Computed properties of YSc3InN5 (Cmcm)

This crystal was built from YSc3InN5 (I4mm; itself made from ScN by substitution) by rearranging the Y and In atoms into a pattern of space group Cmcm.

How was it computed?
PBEsol: plane-wave DFT (VASP), gave the structure
PET-OMat-S: machine-learned potential, relaxed for itself
r2SCAN+rVV10: meta-GGA DFT (VASP), at the PBEsol geometry

Computing times, on virtual CPUs of a shared server
Method | k-points | One run
PBEsol (VASP) | 5×5×5 | 3.1 min on 4 CPUs
r2SCAN+rVV10 (VASP) | 5×5×5 | 5.3 min on 8 CPUs
PET-OMat-S | n/a | under 1 s on 1 CPU
One run is the wall time to compute the 20-atom cell from scratch, at fixed geometry with those k-points, plus any analysis of its bands, orbitals and charges, which differs between methods.

Where are the atoms?
The crystal is orthorhombic (Cmcm). Its primitive cell in POSCAR format:
YSc3InN5
1.0
-3.256 3.256 0
-3.2561 -3.2561 0
1.6281 1.6281 11.4782
N Sc Y In
10 6 2 2
Direct
0 0.8991 0.7981
0.5 0.3997 0.7994
0.5 0.7968 0.5936
0 0.2962 0.5925
0 0.7032 0.4064
0.5 0.2038 0.4075
0.5 0.6009 0.2019
0 0.1003 0.2006
0 0.5002 0.0004
0.5 0.9998 0.9996
0.5 0.4998 0.9996
0 0.0002 0.0004
0 0.7983 0.5967
0.5 0.2978 0.5956
0.5 0.7017 0.4033
0 0.2022 0.4044
0.5 0.899 0.7981
0 0.601 0.2019
0 0.399 0.7979
0.5 0.101 0.2021

What is known of its stability?
At 0 K, PET-OMat-S finds no imaginary vibration in a supercell of 80 atoms. In PBEsol another ordering, of space group I4mm, lies 4 meV/atom lower.

What does the calculation predict?
Property | PBEsol | PET-OMat-S | r2SCAN+rVV10
Band gap (eV) | 0.33 | n/a | 0.76
Formation energy (eV/atom) | −1.532 | −1.423 | n/a
Volume per atom (Å³) | 12.17 | 12.55 | n/a
Bulk modulus (GPa) | n/a | 176 | n/a

In PBEsol the gap is nearly direct in this ordered cell; the valence edge is mainly N p; the conduction edge is mainly Sc d.